Relaxed structures: Ta3Au

The amount of Nb in Ta3Au was varied, by putting it in place of one Au atom in cells of 64, 32 and 16 atoms. In each cell the atoms and the lattice relaxed.

Ta3Au (Pm-3n), relaxed in WC (Quantum ESPRESSO):
{"group": "Pm-3n", "cell": {"a": 5.184}, "sites": [["Au", "2a", 0, 0, 0], ["Ta", "6c", 0, 0.5, 0.25]]}

Ta3Au (Pm-3n), relaxed in r2SCAN+D3(BJ)-ATM (our DFT code):
{"group": "Pm-3n", "cell": {"a": 5.197}, "sites": [["Au", "2a", 0, 0, 0], ["Ta", "6c", 0, 0.5, 0.25]]}

Nb substituting for Au in Ta3Au (Pm-3n), 6.25% Nb, relaxed in r2SCAN (our DFT code):
{"group": "Pm-3", "cell": {"a": 10.428}, "sites": [["Au", "1b", 0.5, 0.5, 0.5], ["Au", "3c", 0, 0.5, 0.5], ["Au", "3d", 0, 0, 0.5], ["Au", "8i", 0.2501, 0.2501, 0.2501], ["Nb", "1a", 0, 0, 0], ["Ta", "12j", 0, 0.2464, 0.1251], ["Ta", "12j", 0, 0.2525, 0.3761], ["Ta", "12k", 0.1253, 0.5, 0.2512], ["Ta", "12k", 0.2485, 0.375, 0.5]]}

Nb substituting for Au in Ta3Au (Pm-3n), 6.25% Nb, relaxed in PBEsol (our DFT code):
{"group": "Pm-3", "cell": {"a": 10.364}, "sites": [["Au", "1b", 0.5, 0.5, 0.5], ["Au", "3c", 0, 0.5, 0.5], ["Au", "3d", 0, 0, 0.5], ["Au", "8i", 0.25, 0.25, 0.25], ["Nb", "1a", 0, 0, 0], ["Ta", "12j", 0, 0.2476, 0.1248], ["Ta", "12j", 0, 0.252, 0.3759], ["Ta", "12k", 0.1253, 0.5, 0.2507], ["Ta", "12k", 0.249, 0.3751, 0.5]]}

Nb substituting for Au in Ta3Au (Pm-3n), 6.25% Nb, relaxed in BEEF-vdW (VASP):
{"group": "Pm-3", "cell": {"a": 10.507}, "sites": [["Au", "1b", 0.5, 0.5, 0.5], ["Au", "3c", 0, 0.5, 0.5], ["Au", "3d", 0, 0, 0.5], ["Au", "8i", 0.2499, 0.2499, 0.2499], ["Nb", "1a", 0, 0, 0], ["Ta", "12j", 0, 0.2461, 0.1249], ["Ta", "12j", 0, 0.2528, 0.3759], ["Ta", "12k", 0.1253, 0.5, 0.2518], ["Ta", "12k", 0.2481, 0.375, 0.5]]}

Nb substituting for Au in Ta3Au (Pm-3n), 6.25% Nb, relaxed in r2SCAN+D3(BJ)-ATM (our DFT code):
{"group": "Pm-3", "cell": {"a": 10.403}, "sites": [["Au", "1b", 0.5, 0.5, 0.5], ["Au", "3c", 0, 0.5, 0.5], ["Au", "3d", 0, 0, 0.5], ["Au", "8i", 0.2501, 0.2501, 0.2501], ["Nb", "1a", 0, 0, 0], ["Ta", "12j", 0, 0.2468, 0.1251], ["Ta", "12j", 0, 0.2524, 0.3761], ["Ta", "12k", 0.1253, 0.5, 0.251], ["Ta", "12k", 0.2486, 0.375, 0.5]]}

Nb substituting for Au in Ta3Au (Pm-3n), 6.25% Nb, relaxed in HSE06 (our DFT code):
{"group": "Pm-3", "cell": {"a": 10.437}, "sites": [["Au", "1b", 0.5, 0.5, 0.5], ["Au", "3c", 0, 0.5, 0.5], ["Au", "3d", 0, 0, 0.5], ["Au", "8i", 0.2504, 0.2504, 0.2504], ["Nb", "1a", 0, 0, 0], ["Ta", "12j", 0, 0.2432, 0.126], ["Ta", "12j", 0, 0.2543, 0.3766], ["Ta", "12k", 0.1249, 0.5, 0.252], ["Ta", "12k", 0.2475, 0.3741, 0.5]]}

Nb substituting for Au in Ta3Au (Pm-3n), 12.5% Nb, relaxed in r2SCAN (our DFT code):
{"group": "Im-3", "cell": {"a": 10.434}, "sites": [["Au", "6b", 0, 0, 0.5], ["Au", "8c", 0.25, 0.25, 0.25], ["Nb", "2a", 0, 0, 0], ["Ta", "24g", 0, 0.1253, 0.2474], ["Ta", "24g", 0, 0.3759, 0.2522]]}

Nb substituting for Au in Ta3Au (Pm-3n), 12.5% Nb, relaxed in PBEsol (our DFT code):
{"group": "Im-3", "cell": {"a": 10.369}, "sites": [["Au", "6b", 0, 0, 0.5], ["Au", "8c", 0.25, 0.25, 0.25], ["Nb", "2a", 0, 0, 0], ["Ta", "24g", 0, 0.1248, 0.2483], ["Ta", "24g", 0, 0.3757, 0.2518]]}

Nb substituting for Au in Ta3Au (Pm-3n), 12.5% Nb, relaxed in BEEF-vdW (VASP):
{"group": "Im-3", "cell": {"a": 10.511}, "sites": [["Au", "6b", 0, 0, 0.5], ["Au", "8c", 0.25, 0.25, 0.25], ["Nb", "2a", 0, 0, 0], ["Ta", "24g", 0, 0.125, 0.2472], ["Ta", "24g", 0, 0.3757, 0.2519]]}

Nb substituting for Au in Ta3Au (Pm-3n), 12.5% Nb, relaxed in r2SCAN+D3(BJ)-ATM (our DFT code):
{"group": "Im-3", "cell": {"a": 10.409}, "sites": [["Au", "6b", 0, 0, 0.5], ["Au", "8c", 0.25, 0.25, 0.25], ["Nb", "2a", 0, 0, 0], ["Ta", "24g", 0, 0.1252, 0.2476], ["Ta", "24g", 0, 0.3758, 0.2522]]}

Nb substituting for Au in Ta3Au (Pm-3n), 12.5% Nb, relaxed in HSE06 (our DFT code):
{"group": "Im-3", "cell": {"a": 10.444}, "sites": [["Au", "6b", 0, 0, 0.5], ["Au", "8c", 0.25, 0.25, 0.25], ["Nb", "2a", 0, 0, 0], ["Ta", "24g", 0, 0.1267, 0.2446], ["Ta", "24g", 0, 0.3766, 0.2539]]}

Nb substituting for Au in Ta3Au (Pm-3n), 25% Nb, relaxed in r2SCAN (our DFT code):
{"group": "Fm-3", "cell": {"a": 10.456}, "sites": [["Au", "4b", 0, 0, 0.5], ["Au", "8c", 0.25, 0.25, 0.25], ["Nb", "4a", 0, 0, 0], ["Ta", "48h", 0, 0.1245, 0.2453]]}

Nb substituting for Au in Ta3Au (Pm-3n), 25% Nb, relaxed in PBEsol (our DFT code):
{"group": "Fm-3", "cell": {"a": 10.389}, "sites": [["Au", "4b", 0, 0, 0.5], ["Au", "8c", 0.25, 0.25, 0.25], ["Nb", "4a", 0, 0, 0], ["Ta", "48h", 0, 0.1243, 0.2461]]}

Nb substituting for Au in Ta3Au (Pm-3n), 25% Nb, relaxed in WC (Quantum ESPRESSO):
{"group": "Fm-3", "cell": {"a": 10.405}, "sites": [["Au", "4b", 0, 0, 0.5], ["Au", "8c", 0.25, 0.25, 0.25], ["Nb", "4a", 0, 0, 0], ["Ta", "48h", 0, 0.1243, 0.246]]}

Nb substituting for Au in Ta3Au (Pm-3n), 25% Nb, relaxed in BEEF-vdW (VASP):
{"group": "Fm-3", "cell": {"a": 10.53}, "sites": [["Au", "4b", 0, 0, 0.5], ["Au", "8c", 0.25, 0.25, 0.25], ["Nb", "4a", 0, 0, 0], ["Ta", "48h", 0, 0.1243, 0.2449]]}

Nb substituting for Au in Ta3Au (Pm-3n), 25% Nb, relaxed in r2SCAN+D3(BJ)-ATM (our DFT code):
{"group": "Fm-3", "cell": {"a": 10.431}, "sites": [["Au", "4b", 0, 0, 0.5], ["Au", "8c", 0.25, 0.25, 0.25], ["Nb", "4a", 0, 0, 0], ["Ta", "48h", 0, 0.1244, 0.2455]]}

Nb substituting for Au in Ta3Au (Pm-3n), 25% Nb, relaxed in HSE06 (our DFT code):
{"group": "Fm-3", "cell": {"a": 10.465}, "sites": [["Au", "4b", 0, 0, 0.5], ["Au", "8c", 0.25, 0.25, 0.25], ["Nb", "4a", 0, 0, 0], ["Ta", "48h", 0, 0.1247, 0.2432]]}
